Ga5B3Sb8 (R3m)

Ga5B3Sb8 was built from Ga5B3As8 (R3m; itself made from GaAs by substitution) by replacing As by Sb.

Method
r2SCAN: meta-GGA DFT, gave the structure
PBEsol: plane-wave DFT, relaxed for itself

Computing times, on virtual CPUs of a shared AMD EPYC server
Method | k-points | One run
r2SCAN | 9×9×9 | 5.3 min on 4 CPUs
PBEsol | 9×9×9 | 4.2 min on 4 CPUs
One run is the wall time to compute the 16-atom cell from scratch, at fixed geometry with those k-points, plus any analysis of its bands, orbitals and charges, which differs between methods.

For the thermal conductivity, force constants were fitted to randomly displaced supercells, with k-meshes of their own, for the phonons' Boltzmann equation with three-phonon, four-phonon and isotope scattering. The crystal is perfect, ordered and at its 0 K volume, and conduction and scattering by electrons are left out. With r2SCAN or PBEsol, half of about 90 measured crystals came within a fifth and nine in ten within a factor of 2, not counting the softest and most anharmonic, for which no value is given. Where a gap was too narrow for Born charges, long-range dipole forces are left out, which in tests changed a value by up to about 10%. A random alloy can conduct several times less than an ordered one, and tens of times less if its masses differ widely. A learned potential lacks long-range dipole forces, and is typically 10 to 25% from DFT.

Structure
The crystal is trigonal (R3m). Its primitive cell in extended XYZ format, in Å:
16
Lattice="-2.0522 3.5545 0 2.0522 3.5545 0 -2.0522 -1.1848 -27.1116" pbc="T T T"
B -2.052 1.185 -23.607
B 0 2.37 -16.993
B 0 2.37 -6.745
Ga 0 2.37 -26.939
Ga -2.052 3.554 -20.321
Ga -2.052 1.185 -13.707
Ga -2.052 3.554 -10.077
Ga 0 4.739 -3.458
Sb 0 2.37 -24.299
Sb -2.052 1.185 -21.322
Sb -2.052 3.554 -17.685
Sb 0 2.37 -14.707
Sb 0 4.739 -11.082
Sb -2.052 3.554 -7.436
Sb 0 2.37 -4.459
Sb 0 4.739 -0.834

Properties
Property | Method and value
Formation energy (eV/atom) | r2SCAN gives 0.132, PBEsol gives 0.216
Volume per atom (Å³) | r2SCAN gives 24.72, PBEsol gives 24.34
Mean lattice thermal conductivity at 300 K (W/(m K)) | r2SCAN gives 22.6, PBEsol gives 18.7
Bulk modulus (GPa) | PBEsol gives 64

It has no band gap in r2SCAN.

Stability
At 0 K, r2SCAN finds no imaginary vibration at the zone centre. In r2SCAN it is unstable against its elements.